Relaxed structures: Mg2Zn

Films of Mg2Zn with (001) faces were cut to different thicknesses. Each has the bulk's composition, and bare surfaces. The in-plane lattice was held at the bulk's, and all atoms relaxed.

Mg2Zn (C2/m), relaxed in PBEsol (VASP):
{"group": "C2/m", "cell": {"a": 10.315, "b": 3.12, "c": 7.783, "beta": 112.8}, "sites": [["Mg", "4i", 0.0075, 0.5, 0.2061], ["Mg", "4i", 0.1605, 0, 0.5921], ["Zn", "4i", 0.1942, 0, 0.0882]]}

The (001) surface of Mg2Zn (C2/m), 7.1 Å film, relaxed in PBEsol (VASP):
6
Lattice="3.1201 0 0 -1.5601 5.1573 0 0 0 18.7836" pbc="T T F"
Mg 0 0.237 6.574
Mg 1.56 2.526 7.881
Zn 0 4.698 8.829
Zn 0 1.273 9.954
Mg 1.56 3.445 10.903
Mg 1.56 0.577 12.21

The (001) surface of Mg2Zn (C2/m), 14.2 Å film, relaxed in PBEsol (VASP):
12
Lattice="3.1201 0 0 -1.5601 5.1573 0 0 0 25.8996" pbc="T T F"
Mg 0 0.253 6.636
Mg 1.56 2.547 7.909
Zn 0 4.702 8.864
Zn 0 1.301 9.945
Mg 1.56 3.499 10.911
Mg 1.56 0.705 12.246
Mg 0 3.094 13.654
Mg 0 0.3 14.988
Zn 1.56 2.499 15.955
Zn 0 4.255 17.035
Mg 0 1.253 17.99
Mg 1.56 3.547 19.264

The (001) surface of Mg2Zn (C2/m), 21.3 Å film, relaxed in PBEsol (VASP):
18
Lattice="3.1201 0 0 -1.5601 5.1573 0 0 0 33.0157" pbc="T T F"
Mg 0 0.117 6.635
Mg 1.56 2.414 7.942
Zn 0 4.591 8.849
Zn 0 1.175 9.995
Mg 1.56 3.416 10.921
Mg 1.56 0.633 12.289
Mg 0 3.049 13.649
Mg 0 0.269 15.027
Zn 1.56 2.523 15.937
Zn 0 4.262 17.079
Mg 0 1.359 17.988
Mg 1.56 3.736 19.366
Mg 1.56 0.994 20.727
Mg 0 3.368 22.094
Zn 0 0.452 23.021
Zn 1.56 2.193 24.167
Mg 0 4.371 25.074
Mg 0 1.51 26.38
